Relaxed structures: CoAu2In2

In CoAu2In2, every In atom was replaced by Ga or Sn. Each began in the structure of CoAu2In2, and the atoms and the lattice relaxed within its symmetry.

CoAu2In2 (P3m1), spin-polarized, relaxed in OFR2 (VASP):
{"group": "P3m1", "cell": {"a": 4.421, "c": 5.525}, "sites": [["Au", "1a", 0, 0, 0.069], ["Au", "1c", "2/3", "1/3", 0.8302], ["Co", "1b", "1/3", "2/3", 0.1366], ["In", "1b", "1/3", "2/3", 0.6341], ["In", "1c", "2/3", "1/3", 0.3302]]}

CoAu2In2 (P3m1), spin-polarized, relaxed in HSEsol (our DFT code) (doubtful):
{"group": "P3m1", "cell": {"a": 4.459, "c": 5.57}, "sites": [["Au", "1a", 0, 0, 0.0568], ["Au", "1c", "2/3", "1/3", 0.8278], ["Co", "1b", "1/3", "2/3", 0.1435], ["In", "1b", "1/3", "2/3", 0.6422], ["In", "1c", "2/3", "1/3", 0.3296]]}

CoAu2In2 (P3m1), spin-polarized, relaxed in HSE06 (our DFT code) (doubtful):
{"group": "P3m1", "cell": {"a": 4.518, "c": 5.639}, "sites": [["Au", "1a", 0, 0, 0.0561], ["Au", "1c", "2/3", "1/3", 0.8267], ["Co", "1b", "1/3", "2/3", 0.1451], ["In", "1b", "1/3", "2/3", 0.6435], ["In", "1c", "2/3", "1/3", 0.3286]]}

CoAu2Ga2 (P3m1), spin-polarized, relaxed in OFR2 (VASP):
{"group": "P3m1", "cell": {"a": 4.295, "c": 5.072}, "sites": [["Au", "1a", 0, 0, 0.0953], ["Au", "1c", "2/3", "1/3", 0.811], ["Co", "1b", "1/3", "2/3", 0.1444], ["Ga", "1b", "1/3", "2/3", 0.6273], ["Ga", "1c", "2/3", "1/3", 0.322]]}

CoAu2Ga2 (P3m1), spin-polarized, relaxed in HSEsol (our DFT code) (doubtful):
{"group": "P3m1", "cell": {"a": 4.361, "c": 5.095}, "sites": [["Au", "1a", 0, 0, 0.085], ["Au", "1c", "2/3", "1/3", 0.8129], ["Co", "1b", "1/3", "2/3", 0.1449], ["Ga", "1b", "1/3", "2/3", 0.6346], ["Ga", "1c", "2/3", "1/3", 0.3225]]}

CoAu2Sn2 (P3m1), relaxed in OFR2 (VASP) (doubtful: it relaxed to a cell whose proportions differ from the given one's by over 8%):
{"group": "P3m1", "cell": {"a": 4.325, "c": 5.953}, "sites": [["Au", "1a", 0, 0, 0.0383], ["Au", "1c", "2/3", "1/3", 0.8133], ["Co", "1b", "1/3", "2/3", 0.2116], ["Sn", "1b", "1/3", "2/3", 0.6375], ["Sn", "1c", "2/3", "1/3", 0.2993]]}

CoAu2Sn2 (P3m1), relaxed in HSEsol (our DFT code):
{"group": "P3m1", "cell": {"a": 4.36, "c": 5.663}, "sites": [["Au", "1a", 0, 0, 0.0365], ["Au", "1c", "2/3", "1/3", 0.8113], ["Co", "1b", "1/3", "2/3", 0.2024], ["Sn", "1b", "1/3", "2/3", 0.6455], ["Sn", "1c", "2/3", "1/3", 0.3043]]}

CoAu2Sn2 (P3m1), relaxed in HSE06 (our DFT code):
{"group": "P3m1", "cell": {"a": 4.4, "c": 5.757}, "sites": [["Au", "1a", 0, 0, 0.0365], ["Au", "1c", "2/3", "1/3", 0.8108], ["Co", "1b", "1/3", "2/3", 0.2052], ["Sn", "1b", "1/3", "2/3", 0.6446], ["Sn", "1c", "2/3", "1/3", 0.303]]}
